Relaxed structures: Au

In pure Au, one Au atom in 36 was replaced by Ni, Cd or In. All runs used one cell of 36 atoms, in which the atoms and the lattice relaxed.

Ni substituting for Au in Au (P63/mmc), 1 in 36, relaxed in PBEsol (GPAW):
{"group": "P-6m2", "cell": {"a": 8.554, "c": 9.742}, "sites": [["Au", "1b", 0, 0, 0.5], ["Au", "1c", "1/3", "2/3", 0], ["Au", "1d", "1/3", "2/3", 0.5], ["Au", "1e", "2/3", "1/3", 0], ["Au", "1f", "2/3", "1/3", 0.5], ["Au", "6l", 0.0005, 0.328, 0], ["Au", "6m", 0.3331, 0.0007, 0.5], ["Au", "6n", 0.2192, 0.1096, 0.2446], ["Au", "6n", 0.2223, 0.4446, 0.2503], ["Au", "6n", 0.5555, 0.1111, 0.249], ["Ni", "1a", 0, 0, 0]]}

Cd substituting for Au in Au (P63/mmc), 1 in 36, relaxed in PBEsol (GPAW):
{"group": "P-6m2", "cell": {"a": 8.641, "c": 9.659}, "sites": [["Au", "1b", 0, 0, 0.5], ["Au", "1c", "1/3", "2/3", 0], ["Au", "1d", "1/3", "2/3", 0.5], ["Au", "1e", "2/3", "1/3", 0], ["Au", "1f", "2/3", "1/3", 0.5], ["Au", "6l", 0.3328, 0.0001, 0], ["Au", "6m", 0.0001, 0.3335, 0.5], ["Au", "6n", 0.2222, 0.4444, 0.2496], ["Au", "6n", 0.2224, 0.1112, 0.2496], ["Au", "6n", 0.5556, 0.1112, 0.2497], ["Cd", "1a", 0, 0, 0]]}

In substituting for Au in Au (P63/mmc), 1 in 36, relaxed in PBEsol (GPAW):
{"group": "P-6m2", "cell": {"a": 8.665, "c": 9.618}, "sites": [["Au", "1b", 0, 0, 0.5], ["Au", "1c", "1/3", "2/3", 0], ["Au", "1d", "1/3", "2/3", 0.5], ["Au", "1e", "2/3", "1/3", 0], ["Au", "1f", "2/3", "1/3", 0.5], ["Au", "6l", 0.3335, 0.0001, 0], ["Au", "6m", 0.0003, 0.3336, 0.5], ["Au", "6n", 0.2223, 0.4447, 0.2496], ["Au", "6n", 0.223, 0.1115, 0.2503], ["Au", "6n", 0.5556, 0.1113, 0.2499], ["In", "1a", 0, 0, 0]]}
